Relaxed structures: Pb2GaVO6

In Pb2GaVO6 at 4 GPa, every Ga atom was replaced by Al or In. Each began in the structure of Pb2GaVO6, and the atoms and the lattice relaxed at 4 GPa within its symmetry.

Pb2AlVO6 (P4/mmm), at 4 GPa, relaxed in PBE (VASP):
{"group": "P4/mmm", "cell": {"a": 3.843, "c": 7.691}, "sites": [["Al", "1c", 0.5, 0.5, 0], ["O", "2e", 0, 0.5, 0.5], ["O", "2f", 0, 0.5, 0], ["O", "2h", 0.5, 0.5, 0.2577], ["Pb", "2g", 0, 0, 0.2311], ["V", "1d", 0.5, 0.5, 0.5]]}

Pb2InVO6 (P4/mmm), at 4 GPa, relaxed in PBE (VASP):
{"group": "P4/mmm", "cell": {"a": 4.049, "c": 7.988}, "sites": [["In", "1c", 0.5, 0.5, 0], ["O", "2e", 0, 0.5, 0.5], ["O", "2f", 0, 0.5, 0], ["O", "2h", 0.5, 0.5, 0.2767], ["Pb", "2g", 0, 0, 0.2435], ["V", "1d", 0.5, 0.5, 0.5]]}
